Relaxed structures from a DFT study of As on In's site in In2O3 (Ia-3)

They can include metastable forms and reference structures, such as a clean host or a free molecule. Learned potentials proposed many of the starting structures, and made any amorphous part.

A periodic cell (AsIn31O48, charge +1, net moment 1 μB), relaxed in HSE06:
80
Lattice="0 0 -10.1568 0 10.1568 0 10.1568 0 0" pbc="T T T"
In 7.628 2.169 -10.144
In 2.538 2.887 -10.111
O 8.915 8.936 -9.417
O 3.697 1.361 -9.201
O 6.521 3.735 -9.186
O 1.413 6.495 -9.19
O 9.414 1.24 -8.939
O 1.219 9.414 -8.919
O 0.957 3.698 -8.798
O 8.802 6.128 -8.765
O 6.046 6.528 -8.834
O 4.027 8.762 -8.805
O 6.494 0.969 -8.746
O 3.731 4.12 -8.724
In 5.1 2.562 -7.954
In 0.014 7.628 -7.99
In 2.886 0.048 -7.62
In 2.203 5.101 -7.597
In 7.279 5.101 -7.624
In 7.987 10.141 -7.631
In 0.047 2.539 -7.272
In 5.054 7.621 -7.282
O 1.36 0.958 -6.461
O 8.831 4.109 -6.531
O 3.733 6.064 -6.491
O 9.186 8.743 -6.498
O 6.42 9.184 -6.524
O 4.119 1.435 -6.427
O 6.063 3.668 -6.425
O 0.972 6.521 -6.424
O 8.761 1.353 -6.131
O 6.488 6.422 -6.068
O 3.627 8.832 -6.05
O 1.434 3.732 -6.039
In 5.077 0 -5.081
In 10.156 -0.001 -5.081
In 2.562 2.205 -5.058
In 7.62 2.877 -5.104
In 5.077 5.079 -5.081
In 10.155 5.078 -5.081
In 2.534 7.28 -5.058
In 7.593 7.951 -5.104
O 6.527 1.324 -4.112
O 3.667 3.734 -4.094
O 8.72 6.424 -4.123
O 1.393 8.803 -4.031
O 0.968 1.413 -3.664
O 9.183 3.635 -3.738
O 6.421 4.091 -3.67
O 4.091 6.489 -3.737
O 6.035 8.721 -3.735
O 8.793 9.198 -3.7
O 3.734 0.973 -3.637
O 1.324 6.047 -3.631
In 5.1 2.535 -2.879
In 10.107 7.617 -2.89
In 7.95 5.056 -2.565
In 2.168 0.014 -2.53
In 2.876 5.055 -2.538
In 7.268 10.108 -2.541
In 10.14 2.528 -2.171
In 5.054 7.594 -2.208
O 6.127 1.394 -1.356
O 1.352 4.028 -1.397
O 6.423 6.036 -1.438
O 9.198 6.458 -1.365
O 3.661 9.187 -1.416
O 4.108 3.628 -1.327
O 8.935 0.742 -1.243
O 0.74 8.916 -1.223
O 8.742 3.662 -0.973
O 3.634 6.421 -0.975
O 6.457 8.794 -0.96
O 1.239 1.22 -0.745
In 7.617 7.268 -0.051
In 5.077 0 -0.003
As 10.155 0 -0.003
In 5.077 5.078 -0.002
In 10.155 5.078 -0.002
In 2.527 7.987 -0.018

A periodic cell (AsIn31O48), relaxed in HSE06:
80
Lattice="0 0 -10.1568 0 10.1568 0 10.1568 0 0" pbc="T T T"
As 0.002 0.003 -10.154
In 5.081 0.007 -10.152
In 2.546 2.888 -10.154
In 0.004 5.081 -10.15
In 5.085 5.086 -10.15
In 7.625 7.284 -10.154
In 7.622 2.196 -10.141
In 2.544 7.973 -10.149
O 3.665 1.348 -9.183
O 6.505 3.743 -9.176
O 1.427 6.428 -9.184
O 8.778 8.851 -9.224
O 9.188 1.423 -8.811
O 0.973 3.665 -8.809
O 6.055 6.509 -8.807
O 4.112 8.742 -8.808
O 6.428 0.974 -8.73
O 3.738 4.112 -8.733
O 8.818 6.071 -8.73
O 1.346 9.188 -8.733
In 5.082 2.545 -7.958
In 0.016 7.622 -7.961
In 2.888 0.003 -7.611
In 7.972 0.008 -7.612
In 2.199 5.083 -7.613
In 7.278 5.087 -7.612
In 0.003 2.546 -7.269
In 5.082 7.623 -7.266
O 1.347 0.974 -6.492
O 8.817 4.119 -6.493
O 3.741 6.054 -6.494
O 6.429 9.19 -6.494
O 4.112 1.424 -6.419
O 6.053 3.663 -6.416
O 0.981 6.505 -6.414
O 9.189 8.742 -6.432
O 8.741 1.35 -6.045
O 1.424 3.738 -6.045
O 6.505 6.428 -6.042
O 3.664 8.818 -6.037
In 0.006 0.005 -5.076
In 5.086 0.007 -5.072
In 2.544 2.199 -5.075
In 7.623 2.891 -5.074
In 0.006 5.085 -5.071
In 5.083 5.084 -5.073
In 2.545 7.278 -5.069
In 7.623 7.97 -5.074
O 6.509 1.349 -4.101
O 3.662 3.741 -4.103
O 8.742 6.432 -4.1
O 1.426 8.818 -4.086
O 3.743 0.981 -3.652
O 0.972 1.427 -3.729
O 9.19 3.663 -3.728
O 6.428 4.115 -3.652
O 4.114 6.506 -3.729
O 6.056 8.743 -3.725
O 8.819 9.195 -3.659
O 1.349 6.056 -3.648
In 5.087 2.545 -2.879
In 0.002 7.625 -2.873
In 2.196 0.016 -2.535
In 7.284 0.003 -2.532
In 2.89 5.083 -2.533
In 7.969 5.083 -2.534
In 0.008 2.545 -2.185
In 5.082 7.623 -2.187
O 8.851 0.933 -1.379
O 1.349 4.112 -1.415
O 6.432 6.057 -1.414
O 3.724 9.19 -1.415
O 6.071 1.426 -1.339
O 4.119 3.664 -1.339
O 9.194 6.498 -1.337
O 0.932 8.778 -1.306
O 1.423 1.346 -0.969
O 8.742 3.725 -0.968
O 3.662 6.429 -0.967
O 6.498 8.82 -0.962

A periodic cell (AsIn31O48, charge +2), relaxed in DD-RSH-CAM:
80
Lattice="0 0 -10.1568 0 10.1568 0 10.1568 0 0" pbc="T T T"
In 7.628 2.159 -10.15
In 2.539 2.895 -10.102
O 8.942 8.94 -9.435
O 3.709 1.371 -9.2
O 6.518 3.726 -9.186
O 1.404 6.51 -9.193
O 9.434 1.213 -8.942
O 1.215 9.435 -8.946
O 6.509 0.967 -8.755
O 0.957 3.71 -8.787
O 8.796 6.135 -8.777
O 6.048 6.522 -8.832
O 4.02 8.774 -8.8
O 3.726 4.121 -8.727
In 5.104 2.566 -7.955
In 0.009 7.628 -7.999
In 2.893 0.056 -7.619
In 2.203 5.105 -7.593
In 7.275 5.102 -7.624
In 7.995 10.146 -7.631
In 0.055 2.539 -7.265
In 5.053 7.621 -7.28
O 8.827 4.108 -6.524
O 3.728 6.068 -6.485
O 9.19 8.753 -6.513
O 6.428 9.182 -6.521
O 1.37 0.959 -6.449
O 4.12 1.431 -6.432
O 6.067 3.674 -6.429
O 0.973 6.518 -6.432
O 8.773 1.359 -6.138
O 6.481 6.427 -6.071
O 3.633 8.828 -6.051
O 1.43 3.727 -6.038
In 5.077 0 -5.081
In 10.156 0 -5.08
In 2.565 2.204 -5.055
In 7.62 2.879 -5.104
In 5.077 5.078 -5.081
In 10.155 5.078 -5.081
In 2.534 7.276 -5.057
In 7.589 7.952 -5.107
O 6.521 1.327 -4.11
O 3.673 3.729 -4.091
O 8.724 6.429 -4.124
O 1.381 8.796 -4.024
O 9.182 3.638 -3.729
O 6.426 4.088 -3.677
O 4.088 6.482 -3.732
O 6.034 8.725 -3.73
O 8.784 9.197 -3.713
O 3.725 0.974 -3.641
O 0.966 1.405 -3.649
O 1.326 6.048 -3.637
In 5.101 2.535 -2.883
In 10.098 7.617 -2.896
In 7.951 5.052 -2.569
In 2.158 0.009 -2.53
In 2.879 5.055 -2.537
In 7.262 10.099 -2.541
In 10.145 2.527 -2.162
In 5.051 7.59 -2.207
O 6.133 1.382 -1.363
O 1.358 4.021 -1.385
O 6.428 6.035 -1.433
O 9.197 6.446 -1.374
O 3.646 9.191 -1.407
O 4.107 3.634 -1.331
O 8.938 0.724 -1.218
O 0.724 8.941 -1.22
O 8.751 3.647 -0.969
O 3.638 6.43 -0.976
O 6.445 8.784 -0.961
O 1.214 1.217 -0.724
In 7.617 7.263 -0.059
In 5.078 -0.001 -0.002
As 10.155 -0.001 -0.005
In -0.001 5.079 -0.002
In 5.077 5.078 -0.002
In 2.527 7.996 -0.013

A periodic cell (AsIn31O48, charge +1, net moment 1 μB), relaxed in DD-RSH-CAM:
80
Lattice="0 0 -10.1568 0 10.1568 0 10.1568 0 0" pbc="T T T"
In 7.63 2.162 -10.149
In 2.537 2.89 -10.104
O 8.939 8.941 -9.435
O 3.707 1.369 -9.199
O 6.516 3.728 -9.187
O 1.406 6.506 -9.19
O 9.432 1.216 -8.944
O 1.214 9.432 -8.943
O 6.505 0.969 -8.753
O 0.959 3.708 -8.79
O 8.797 6.134 -8.774
O 6.048 6.522 -8.831
O 4.021 8.772 -8.801
O 3.727 4.12 -8.727
In 5.103 2.565 -7.954
In 0.01 7.63 -7.998
In 2.889 0.056 -7.621
In 2.203 5.104 -7.594
In 7.277 5.1 -7.625
In 7.994 10.146 -7.633
In 0.054 2.539 -7.269
In 5.054 7.622 -7.28
O 1.368 0.96 -6.451
O 8.827 4.107 -6.524
O 3.729 6.068 -6.485
O 9.186 8.75 -6.509
O 6.427 9.184 -6.519
O 4.119 1.432 -6.431
O 6.067 3.674 -6.429
O 0.971 6.516 -6.431
O 8.771 1.358 -6.137
O 6.481 6.426 -6.071
O 3.634 8.829 -6.052
O 1.431 3.728 -6.039
In 5.077 0 -5.081
In 10.156 -0.001 -5.081
In 2.564 2.205 -5.055
In 7.622 2.878 -5.103
In 5.077 5.078 -5.081
In 10.155 5.078 -5.081
In 2.533 7.278 -5.058
In 7.59 7.951 -5.107
O 6.521 1.328 -4.11
O 3.673 3.731 -4.09
O 8.723 6.428 -4.123
O 1.384 8.799 -4.025
O 0.968 1.406 -3.653
O 9.183 3.64 -3.731
O 6.425 4.088 -3.677
O 4.087 6.482 -3.733
O 6.035 8.724 -3.731
O 8.786 9.196 -3.71
O 3.727 0.972 -3.642
O 1.327 6.049 -3.638
In 5.1 2.533 -2.881
In 10.1 7.618 -2.894
In 7.95 5.053 -2.568
In 2.161 0.01 -2.528
In 2.877 5.056 -2.536
In 7.264 10.1 -2.541
In 10.145 2.525 -2.164
In 5.052 7.591 -2.208
O 6.133 1.385 -1.36
O 1.357 4.022 -1.388
O 6.427 6.036 -1.435
O 9.196 6.448 -1.372
O 3.649 9.187 -1.409
O 4.106 3.635 -1.331
O 8.94 0.724 -1.219
O 0.722 8.94 -1.218
O 8.749 3.65 -0.972
O 3.639 6.428 -0.974
O 6.448 8.787 -0.962
O 1.215 1.215 -0.726
In 7.617 7.265 -0.059
In 5.077 0 -0.003
As 10.156 -0.001 -0.003
In 5.077 5.078 -0.002
In 10.155 5.078 -0.002
In 2.525 7.995 -0.013

A periodic cell (AsIn31O48), relaxed in DD-RSH-CAM:
80
Lattice="0 0 -10.1568 0 10.1568 0 10.1568 0 0" pbc="T T T"
As 0.001 0.002 -10.155
In 5.081 0.007 -10.152
In 2.547 2.889 -10.155
In 0.005 5.081 -10.151
In 5.085 5.086 -10.15
In 7.625 7.282 -10.154
In 7.621 2.195 -10.141
In 2.546 7.973 -10.145
O 3.671 1.352 -9.182
O 6.496 3.738 -9.175
O 1.42 6.43 -9.183
O 8.787 8.848 -9.224
O 9.177 1.422 -8.803
O 0.975 3.671 -8.805
O 6.056 6.501 -8.801
O 4.114 8.748 -8.803
O 6.43 0.974 -8.737
O 3.733 4.11 -8.741
O 8.813 6.072 -8.737
O 1.354 9.177 -8.735
In 5.081 2.544 -7.96
In 0.016 7.622 -7.962
In 2.889 0.001 -7.61
In 7.972 0.011 -7.611
In 2.197 5.081 -7.613
In 7.275 5.087 -7.612
In 0.001 2.547 -7.267
In 5.083 7.623 -7.263
O 1.351 0.975 -6.486
O 8.811 4.119 -6.485
O 3.736 6.054 -6.487
O 6.434 9.188 -6.486
O 4.11 1.417 -6.424
O 6.054 3.67 -6.421
O 0.982 6.496 -6.419
O 9.187 8.75 -6.437
O 8.747 1.355 -6.043
O 1.416 3.733 -6.047
O 6.498 6.433 -6.043
O 3.672 8.811 -6.037
In 0.006 0.005 -5.076
In 5.085 0.007 -5.072
In 2.544 2.197 -5.076
In 7.623 2.894 -5.074
In 0.006 5.086 -5.072
In 5.083 5.083 -5.073
In 2.545 7.276 -5.07
In 7.623 7.972 -5.074
O 6.501 1.355 -4.1
O 3.669 3.736 -4.103
O 8.75 6.438 -4.099
O 1.419 8.813 -4.085
O 3.738 0.983 -3.661
O 0.973 1.42 -3.727
O 9.189 3.671 -3.723
O 6.433 4.114 -3.659
O 1.355 6.057 -3.656
O 4.113 6.499 -3.724
O 6.058 8.75 -3.719
O 8.814 9.194 -3.665
In 5.087 2.545 -2.882
In 0.002 7.625 -2.875
In 2.194 0.016 -2.536
In 7.282 0.002 -2.532
In 2.893 5.083 -2.534
In 7.972 5.083 -2.534
In 0.011 2.546 -2.184
In 5.083 7.624 -2.184
O 8.848 0.934 -1.37
O 1.354 4.114 -1.409
O 6.437 6.058 -1.407
O 3.72 9.188 -1.407
O 6.072 1.42 -1.344
O 4.119 3.672 -1.346
O 9.193 6.492 -1.342
O 0.932 8.787 -1.309
O 1.422 1.355 -0.98
O 8.75 3.72 -0.969
O 3.671 6.434 -0.968
O 6.492 8.815 -0.963
